Relaxed structures: GeSe

Hydrostatic pressure was applied to GeSe. The atoms and the lattice relaxed at each pressure.

GeSe (Fm-3m), at 1 GPa, relaxed in PBEsol (GPAW):
{"group": "Fm-3m", "cell": {"a": 5.527}, "sites": [["Ge", "4a", 0, 0, 0], ["Se", "4b", 0, 0, 0.5]]}

GeSe (Fm-3m), at 2 GPa, relaxed in PBEsol (GPAW):
{"group": "Fm-3m", "cell": {"a": 5.502}, "sites": [["Ge", "4a", 0, 0, 0], ["Se", "4b", 0, 0, 0.5]]}

GeSe (Fm-3m), at 4 GPa, relaxed in PBEsol (GPAW):
{"group": "Fm-3m", "cell": {"a": 5.456}, "sites": [["Ge", "4a", 0, 0, 0], ["Se", "4b", 0, 0, 0.5]]}
